Relaxed structures: PbSnO2

In PbSnO2, every Pb atom was replaced by Ge or Ba. Each began in the structure of PbSnO2, and the atoms and the lattice relaxed within its symmetry.

GeSnO2 (Pma2), unstable to distortion according to a learned potential, relaxed in rev-vdW-DF2 (VASP):
{"group": "Pma2", "cell": {"a": 4.464, "b": 5.302, "c": 5.644}, "sites": [["Ge", "2c", 0.25, 0.2172, 0.2145], ["O", "2c", 0.25, 0.3422, 0.8893], ["O", "2c", 0.25, 0.8639, 0.1296], ["Sn", "2c", 0.25, 0.738, 0.7666]]}

BaSnO2 (Pma2), held on the lattice of PbSnO2, relaxed in rev-vdW-DF2 (VASP):
{"group": "Pma2", "cell": {"a": 4.614, "b": 5.563, "c": 5.853}, "sites": [["Ba", "2c", 0.25, 0.2504, 0.2912], ["O", "2c", 0.25, 0.355, 0.7993], ["O", "2c", 0.25, 0.7825, 0.1295], ["Sn", "2c", 0.25, 0.733, 0.7799]]}
